Trigonal Ga3Al3As2PSb3 from first principles

Ga3Al3As2PSb3 was modelled from GaAlAsSb (P3m1; itself made from GaSb by substitution) by replacing 33.3% of the As by P in an ordered pattern, then rearranging the P and As atoms into a pattern of space group P31c.

How was it computed?
VASP relaxed the cell in PBE, with PBE PAW potentials (Al, P, Ga_d, As, Sb), a 450 eV cutoff, Gaussian smearing of 0.02 eV. That geometry also served for the hybrid PBEsol0 (VASP). A copy was also relaxed with the machine-learned potential PET-OMat-S+D3(BJ).

Computing times, on virtual CPUs of a shared server
Method | k-points | One run
PBE (VASP) | 4×4×2 | 4.7 min on 2 CPUs
SCAN (VASP) | 4×4×2 | 7.5 min on 4 CPUs
PBEsol0 (VASP) | 2×2×1 | 11 min on 2 CPUs
PET-OMat-S+D3(BJ) | n/a | 1 s on 1 CPU
One run is the wall time to compute the 24-atom cell from scratch, at fixed geometry with those k-points, plus any analysis of its bands, orbitals and charges, which differs between methods.

The formation energy's elemental references include orthorhombic P.

Where are the atoms?
data_Ga3Al3As2PSb3
_symmetry_space_group_name_H-M 'P31c'
_symmetry_Int_Tables_number 159
_cell_length_a 7.239
_cell_length_b 7.239
_cell_length_c 13.811
_cell_angle_alpha 90
_cell_angle_beta 90
_cell_angle_gamma 120
loop_
_atom_site_label
_atom_site_fract_x
_atom_site_fract_y
_atom_site_fract_z
Al1 0.3428 0.0092 0.0093
Ga1 0.6667 0.3333 0.2383
Ga2 0.3333 0.6667 0.2403
Ga3 0 0 0.2427
P1 0.6667 0.3333 0.0627
As1 0.3333 0.6667 0.0606
As2 0 0 0.0617
Sb1 0.0003 0.3351 0.3137

What does the calculation predict?
Property | Method and value
Band gap (eV) | PBE gives 0.17, PBEsol0 gives 1.50
Formation energy (eV/atom) | PBE gives −0.267, PET-OMat-S+D3(BJ) gives −0.204
Volume per atom (Å³) | PBE gives 26.12, PET-OMat-S+D3(BJ) gives 25.20
Bulk modulus (GPa) | PET-OMat-S+D3(BJ) gives 61

The PBE gap is so narrow that the bands may be crossed or inverted.

What is known of its stability?
At 0 K, PET-OMat-S+D3(BJ) finds no imaginary vibration at the zone centre.